Relaxed structures: KAgC2

Films of KAgC2 with (110) faces were cut to different thicknesses. Each has the bulk's composition, and bare surfaces. The in-plane lattice was held at the bulk's, and all atoms relaxed.

KAgC2 (P4/mmm), relaxed in HSE06:
{"group": "P4/mmm", "cell": {"a": 4.314, "c": 5.317}, "sites": [["Ag", "1d", 0.5, 0.5, 0.5], ["C", "2h", 0.5, 0.5, 0.1163], ["K", "1a", 0, 0, 0]]}

KAgC2 (P4/mmm), relaxed in r2SCAN+rVV10:
{"group": "P4/mmm", "cell": {"a": 4.195, "c": 5.287}, "sites": [["Ag", "1d", 0.5, 0.5, 0.5], ["C", "2h", 0.5, 0.5, 0.1172], ["K", "1a", 0, 0, 0]]}

The (110) surface of KAgC2 (P4/mmm), 6.0 Å film, relaxed in HSE06:
8
Lattice="5.317 0 0 0 6.1007 0 0 0 15.988" pbc="T T F"
C 0.619 0 6.433
Ag 2.659 0 6.423
C 4.698 0 6.433
K 0 3.05 6.578
K 0 0 9.41
C 0.619 3.05 9.555
Ag 2.659 3.05 9.565
C 4.698 3.05 9.555

The (110) surface of KAgC2 (P4/mmm), 6.0 Å film, relaxed in PBEsol:
8
Lattice="5.2607 0 0 0 5.9759 0 0 0 15.988" pbc="T T F"
C 0.624 0 6.496
Ag 2.63 0 6.512
C 4.637 0 6.496
K 0 2.988 6.571
K 0 0 9.417
C 0.624 2.988 9.492
Ag 2.63 2.988 9.476
C 4.637 2.988 9.492

The (110) surface of KAgC2 (P4/mmm), 6.0 Å film, relaxed in r2SCAN:
8
Lattice="5.2966 0 0 0 6.0109 0 0 0 15.988" pbc="T T F"
C 0.62 0 6.501
Ag 2.648 0 6.524
C 4.676 0 6.501
K 0 3.005 6.54
K 0 0 9.448
C 0.62 3.005 9.487
Ag 2.648 3.005 9.464
C 4.676 3.005 9.487

The (110) surface of KAgC2 (P4/mmm), 6.0 Å film, relaxed in r2SCAN+rVV10:
8
Lattice="5.2872 0 0 0 5.9325 0 0 0 15.988" pbc="T T F"
C 0.62 0 6.54
C 4.667 0 6.54
K 0 2.966 6.522
Ag 2.644 0 6.575
C 0.62 2.966 9.448
Ag 2.644 2.966 9.413
C 4.667 2.966 9.448
K 0 0 9.466

The (110) surface of KAgC2 (P4/mmm), 9.0 Å film, relaxed in HSE06:
12
Lattice="5.317 0 0 0 6.1007 0 0 0 18.9759" pbc="T T F"
C 0.619 0 6.43
Ag 2.659 0 6.423
C 4.698 0 6.43
K 0 3.05 6.507
K 0 0 9.488
C 0.618 3.05 9.488
Ag 2.659 3.05 9.488
C 4.699 3.05 9.488
C 0.619 0 12.546
C 4.698 0 12.546
K 0 3.05 12.469
Ag 2.659 0 12.553

The (110) surface of KAgC2 (P4/mmm), 9.0 Å film, relaxed in PBEsol:
12
Lattice="5.2607 0 0 0 5.9759 0 0 0 18.9759" pbc="T T F"
C 0.624 0 6.505
Ag 2.63 0 6.521
C 4.637 0 6.505
K 0 2.988 6.554
K 0 0 9.488
C 0.623 2.988 9.488
Ag 2.63 2.988 9.488
C 4.637 2.988 9.488
K 0 2.988 12.422
C 0.624 0 12.471
Ag 2.63 0 12.455
C 4.637 0 12.471

The (110) surface of KAgC2 (P4/mmm), 9.0 Å film, relaxed in r2SCAN:
12
Lattice="5.2966 0 0 0 6.0109 0 0 0 18.9759" pbc="T T F"
C 0.62 0 6.491
Ag 2.648 0 6.513
C 4.676 0 6.491
K 0 3.005 6.524
K 0 0 9.488
C 0.62 3.005 9.488
Ag 2.648 3.005 9.488
C 4.677 3.005 9.488
C 0.62 0 12.484
Ag 2.648 0 12.463
C 4.676 0 12.484
K 0 3.005 12.452

The (110) surface of KAgC2 (P4/mmm), 9.0 Å film, relaxed in r2SCAN+rVV10:
12
Lattice="5.2872 0 0 0 5.9325 0 0 0 18.9759" pbc="T T F"
C 0.62 0 6.532
C 4.667 0 6.532
K 0 2.966 6.539
Ag 2.644 0 6.566
K 0 0 9.488
C 0.62 2.966 9.488
Ag 2.644 2.966 9.488
C 4.668 2.966 9.488
C 0.62 0 12.444
Ag 2.644 0 12.41
C 4.667 0 12.444
K 0 2.966 12.437

The (110) surface of KAgC2 (P4/mmm), 12.0 Å film, relaxed in HSE06:
16
Lattice="5.317 0 0 0 6.1007 0 0 0 21.9639" pbc="T T F"
C 0.619 0 6.387
Ag 2.659 0 6.379
C 4.698 0 6.387
K 0 3.05 6.489
K 0 0 9.429
C 0.618 3.05 9.474
Ag 2.659 3.05 9.476
C 4.699 3.05 9.474
C 0.618 0 12.489
Ag 2.659 0 12.488
C 4.699 0 12.489
K 0 3.05 12.535
K 0 0 15.475
C 0.619 3.05 15.576
Ag 2.659 3.05 15.584
C 4.698 3.05 15.576

The (110) surface of KAgC2 (P4/mmm), 12.0 Å film, relaxed in PBEsol:
16
Lattice="5.2607 0 0 0 5.9759 0 0 0 21.9639" pbc="T T F"
C 0.624 0 6.501
Ag 2.63 0 6.516
C 4.637 0 6.501
K 0 2.988 6.559
K 0 0 9.473
C 0.623 2.988 9.494
Ag 2.63 2.988 9.492
C 4.637 2.988 9.494
C 0.623 0 12.47
Ag 2.63 0 12.472
C 4.637 0 12.47
K 0 2.988 12.491
K 0 0 15.405
Ag 2.63 2.988 15.448
C 0.624 2.988 15.463
C 4.637 2.988 15.463

The (110) surface of KAgC2 (P4/mmm), 12.0 Å film, relaxed in r2SCAN:
16
Lattice="5.2966 0 0 0 6.0109 0 0 0 21.9639" pbc="T T F"
C 0.62 0 6.481
Ag 2.648 0 6.503
C 4.676 0 6.481
K 0 3.005 6.516
K 0 0 9.472
C 0.62 3.005 9.478
Ag 2.648 3.005 9.477
C 4.677 3.005 9.478
C 0.62 0 12.486
Ag 2.648 0 12.487
C 4.677 0 12.486
K 0 3.005 12.492
K 0 0 15.448
C 0.62 3.005 15.482
Ag 2.648 3.005 15.461
C 4.676 3.005 15.482

The (110) surface of KAgC2 (P4/mmm), 12.0 Å film, relaxed in r2SCAN+rVV10:
16
Lattice="5.2872 0 0 0 5.9325 0 0 0 21.9639" pbc="T T F"
C 0.62 0 6.548
C 4.667 0 6.548
K 0 2.966 6.543
Ag 2.644 0 6.583
K 0 0 9.502
C 0.62 2.966 9.486
Ag 2.644 2.966 9.486
C 4.667 2.966 9.486
C 0.62 0 12.477
Ag 2.644 0 12.478
C 4.667 0 12.477
K 0 2.966 12.462
K 0 0 15.42
C 0.62 2.966 15.416
Ag 2.644 2.966 15.381
C 4.667 2.966 15.416

The (110) surface of KAgC2 (P4/mmm), 14.9 Å film, relaxed in HSE06:
20
Lattice="5.317 0 0 0 6.1007 0 0 0 24.9518" pbc="T T F"
C 0.619 0 6.363
Ag 2.659 0 6.356
C 4.698 0 6.363
K 0 3.05 6.454
K 0 0 9.41
C 0.618 3.05 9.436
Ag 2.659 3.05 9.436
C 4.699 3.05 9.436
C 0.618 0 12.476
Ag 2.659 0 12.476
C 4.699 0 12.476
K 0 3.05 12.476
K 0 0 15.542
C 0.618 3.05 15.516
Ag 2.659 3.05 15.516
C 4.699 3.05 15.516
K 0 3.05 18.498
C 0.619 0 18.588
Ag 2.659 0 18.596
C 4.698 0 18.588

The (110) surface of KAgC2 (P4/mmm), 14.9 Å film, relaxed in PBEsol:
20
Lattice="5.2607 0 0 0 5.9759 0 0 0 24.9518" pbc="T T F"
C 0.624 0 6.504
Ag 2.63 0 6.519
C 4.637 0 6.504
K 0 2.988 6.557
K 0 0 9.479
C 0.623 2.988 9.49
Ag 2.63 2.988 9.489
C 4.637 2.988 9.49
C 0.623 0 12.476
Ag 2.63 0 12.476
C 4.637 0 12.476
K 0 2.988 12.476
K 0 0 15.473
C 0.623 2.988 15.462
Ag 2.63 2.988 15.463
C 4.637 2.988 15.462
C 0.624 0 18.448
Ag 2.63 0 18.433
C 4.637 0 18.448
K 0 2.988 18.395

The (110) surface of KAgC2 (P4/mmm), 14.9 Å film, relaxed in r2SCAN:
20
Lattice="5.2966 0 0 0 6.0109 0 0 0 24.9518" pbc="T T F"
C 0.62 0 6.473
Ag 2.648 0 6.494
C 4.676 0 6.473
K 0 3.005 6.506
K 0 0 9.464
C 0.62 3.005 9.468
Ag 2.648 3.005 9.467
C 4.677 3.005 9.468
C 0.62 0 12.476
Ag 2.648 0 12.476
C 4.677 0 12.476
K 0 3.005 12.476
K 0 0 15.488
C 0.62 3.005 15.484
Ag 2.648 3.005 15.485
C 4.677 3.005 15.484
K 0 3.005 18.446
C 0.62 0 18.479
Ag 2.648 0 18.458
C 4.676 0 18.479

The (110) surface of KAgC2 (P4/mmm), 14.9 Å film, relaxed in r2SCAN+rVV10:
20
Lattice="5.2872 0 0 0 5.9325 0 0 0 24.9518" pbc="T T F"
C 0.62 0 6.555
Ag 2.644 0 6.59
C 4.667 0 6.555
K 0 2.966 6.557
K 0 0 9.507
C 0.62 2.966 9.502
Ag 2.644 2.966 9.502
C 4.667 2.966 9.502
C 0.62 0 12.476
Ag 2.644 0 12.476
C 4.667 0 12.476
K 0 2.966 12.476
K 0 0 15.444
Ag 2.644 2.966 15.45
C 0.62 2.966 15.45
C 4.667 2.966 15.45
C 0.62 0 18.397
Ag 2.644 0 18.362
C 4.667 0 18.397
K 0 2.966 18.395
